Crystal record: InAl2F9 (P4/mmm)

InAl2F9 was derived from GaAl2F9 (P4/mmm; itself made from AlF3 by substitution) by replacing Ga by In.

Method
Quantum ESPRESSO relaxed the cell in PBEsol, with PseudoDojo 0.4.1 norm-conserving PBEsol pseudopotentials, cutoffs of 80 Ry for the orbitals and 320 Ry for the density, and Gaussian smearing of 0.02 eV. That geometry also served for the hybrid HSE06@PBE (GPAW). A copy was also relaxed with the machine-learned potential PET-MAD-S 1.6+D3(BJ).

Computing times, on virtual CPUs of a shared server
Method | k-points | One run
PBEsol (Quantum ESPRESSO) | 7×7×3 | 3.5 min on 2 CPUs
LAK (VASP) | 7×7×3 | not given
HSE06@PBE (GPAW) | 4×4×2 | not given
PET-MAD-S 1.6+D3(BJ) | n/a | under 1 s on 1 CPU
One run is the wall time to compute the 12-atom cell from scratch, at fixed geometry with those k-points, plus any analysis of its bands, orbitals and charges, which differs between methods.

A machine-learned potential finds that this structure, once disturbed, distorts and gains at least 77 meV per atom.

Structure
The crystal is tetragonal (P4/mmm). Its primitive cell in extended XYZ format, in Å:
12
Lattice="2.7236 0 2.7236 2.7236 0 -2.7236 0 11.3079 0" pbc="T T T"
F 1.362 7.427 -1.362
F 0 5.654 0
F 1.362 7.427 1.362
F 1.362 3.881 -1.362
F 0 2.111 0
F 1.362 3.881 1.362
F 1.362 0 -1.362
F 0 9.197 0
F 1.362 0 1.362
Al 0 7.43 0
Al 0 3.878 0
In 0 0 0

Properties
Method | Band gap (eV) | Formation energy (eV/atom) | Volume per atom (Å³) | Bulk modulus (GPa)
PBEsol | 4.33 | −3.135 | 13.98 | n/a
HSE06@PBE | 6.82 | n/a | n/a | n/a
PET-MAD-S 1.6+D3(BJ) | n/a | −3.399 | 13.90 | 118

In PBEsol the gap is indirect; the valence edge is mainly F p.

Stability
At 0 K, PET-MAD-S 1.6+D3(BJ) finds it unstable, with imaginary vibration at the zone centre (down to 137i cm⁻¹).